Crystal record: SrCu2Ga2 (P4/nmm)

This crystal was derived from SrAu2Ga2 (P4/nmm) by replacing Au by Cu.

We optimised the atoms and lattice with plane-wave r2SCAN in VASP, keeping the symmetry. For comparison we relaxed it with PBEsol (VASP) and the machine-learned potential MACE-MPA-0.

Computing times, on virtual CPUs of a shared Intel Xeon server
Method | k-points | One run
r2SCAN (VASP) | 8×8×3 | 3 min on 8 CPUs
PBEsol (VASP) | 8×8×3 | 5.7 min on 1 CPU
MACE-MPA-0 | n/a | under 1 s on 1 CPU
One run is the wall time to compute the 10-atom cell from scratch, at fixed geometry with those k-points, plus any analysis of its bands, orbitals and charges, which differs between methods.

The density of states is a broadened average over interpolated bands, and can be 20% or more from the value at the Fermi level itself.

{"space_group": "P4/nmm (No. 129, origin choice 1)", "abc_angstrom": [4.27, 4.27, 10.314], "angles": [90, 90, 90], "sites": [["Ga", "2b", 0, 0, 0.5], ["Ga", "2c", 0, 0.5, 0.119], ["Sr", "2c", 0.5, 0, 0.2481], ["Cu", "2a", 0, 0, 0], ["Cu", "2c", 0, 0.5, 0.3704]]}

Formation energy (eV/atom): r2SCAN gives −0.314, PBEsol gives −0.294, MACE-MPA-0 gives −0.300
Volume per atom (Å³): r2SCAN gives 18.81, PBEsol gives 18.35, MACE-MPA-0 gives 19.39
Bulk modulus (GPa): MACE-MPA-0 gives 56
Density of states at E_F (states/eV per atom): r2SCAN gives 0.42, PBEsol gives 0.46

It has no band gap in r2SCAN, and the states at the Fermi level are mainly Ga p, Cu d and Cu p.

At 0 K, MACE-MPA-0 finds no imaginary vibration in a supercell of 40 atoms.